Relaxed structures: TiO2

In TiO2, one O atom in 16 was replaced by N or F. All runs used one cell of 24 atoms, in which the atoms and the lattice relaxed.

TiO2 (Pbcn), relaxed in PBE (VASP):
{"group": "Pbcn", "cell": {"a": 4.583, "b": 5.575, "c": 4.931}, "sites": [["O", "8d", 0.2286, 0.1194, 0.9189], ["Ti", "4c", 0, 0.1765, 0.25]]}

N substituting for O in TiO2 (Pbcn), 1 in 16, spin-polarized, relaxed in PBE (VASP):
24
Lattice="-4.6039 -0.0105 -4.9644 4.5805 0.0279 -4.9427 4.5689 -5.5726 0.0206" pbc="T T T"
Ti 0.058 -0.906 -8.662
Ti 2.229 -3.761 -8.645
O 5.586 -4.883 -7.786
O 1.222 -2.126 -7.848
O 3.313 -3.433 -7.009
O -1.061 -0.663 -7.008
Ti 4.57 -4.56 -6.182
Ti 2.261 -1.784 -6.199
O 1.191 -3.473 -5.359
O -3.556 -0.694 -5.366
O 5.785 -3.43 -5.316
O 1.044 -0.662 -5.348
O -1.26 -2.115 -4.556
O 3.513 -4.902 -4.531
O 8.098 -4.877 -4.516
N 3.297 -2.118 -4.498
Ti 2.28 -3.742 -3.756
Ti -0.025 -0.983 -3.71
O 5.612 -4.898 -2.861
O 1.258 -2.105 -2.896
O -1.053 -0.673 -2.089
O 3.297 -3.469 -2.027
Ti 2.342 -1.812 -1.25
Ti 4.545 -4.595 -1.219

F substituting for O in TiO2 (Pbcn), 1 in 16, spin-polarized, relaxed in PBE (VASP):
24
Lattice="-4.5918 -0.0181 -4.9679 4.5986 0.0322 -4.9741 4.5643 -5.5591 0.005" pbc="T T T"
Ti 2.24 -3.743 -8.727
Ti 0.058 -0.735 -8.671
O 1.232 -2.104 -7.887
O 5.644 -4.89 -7.834
O 3.318 -3.44 -7.031
O -1.045 -0.678 -7.043
Ti 2.223 -1.808 -6.349
Ti 4.506 -4.595 -6.142
O 1.252 -3.454 -5.364
O 5.812 -3.437 -5.37
O -3.552 -0.7 -5.389
O 1.051 -0.69 -5.374
O 8.114 -4.871 -4.566
O -1.256 -2.126 -4.558
F 3.372 -2.092 -4.574
O 3.517 -4.864 -4.536
Ti -0.003 -0.981 -3.726
Ti 2.242 -3.753 -3.647
O 5.62 -4.885 -2.895
O 1.273 -2.124 -2.918
O 3.336 -3.45 -2.082
O -1.055 -0.698 -2.086
Ti 4.631 -4.599 -1.238
Ti 2.323 -1.821 -1.237
